HfNb5AlN7 (I4mm)

This crystal was built from HfNb5CrN7 (I4mm; itself made from NbN by substitution) by replacing Cr by Al.

We optimised the atoms and lattice with plane-wave r2SCAN in VASP, keeping the symmetry. For comparison we relaxed it with the machine-learned potential MACE-MPA-0.

Computing times, on virtual CPUs of a shared Intel Xeon server
Method | k-points | One run
r2SCAN (VASP) | 10×10×10 | 3 min on 16 CPUs
MACE-MPA-0 | n/a | under 1 s on 1 CPU
One run is the wall time to compute the 14-atom cell from scratch, at fixed geometry with those k-points, plus any analysis of its bands, orbitals and charges, which differs between methods.

The density of states is a broadened average over interpolated bands, and can be 20% or more from the value at the Fermi level itself.

Formation energy (eV/atom): r2SCAN gives −1.325, MACE-MPA-0 gives −1.085
Volume per atom (Å³): r2SCAN gives 10.56, MACE-MPA-0 gives 10.89
Density of states within 0.4 eV of E_F (states/eV per atom): r2SCAN gives 0.34

It has no band gap in r2SCAN, and the states at the Fermi level are mainly Nb d.

At 0 K, MACE-MPA-0 finds it unstable, with imaginary vibration at the zone centre (down to 136i cm⁻¹).

The crystal is tetragonal (I4mm). Its primitive cell in fractional coordinates:
a, b, c = 3.075, 3.075, 15.777 Å; α, β, γ = 95.59°, 84.41°, 90°
N 0.0024 0.9976 0.9951
N 0.4189 0.5811 0.1621
N 0.8569 0.1431 0.2863
N 0.2942 0.7058 0.4116
N 0.7116 0.2884 0.5768
N 0.1481 0.8519 0.7039
N 0.5674 0.4326 0.8652
Al 0.3564 0.6436 0.2872
Nb 0.9279 0.0721 0.1442
Nb 0.7842 0.2158 0.4316
Nb 0.2212 0.7788 0.5575
Nb 0.6392 0.3608 0.7215
Nb 0.076 0.924 0.8481
Hf 0.4955 0.5045 0.0089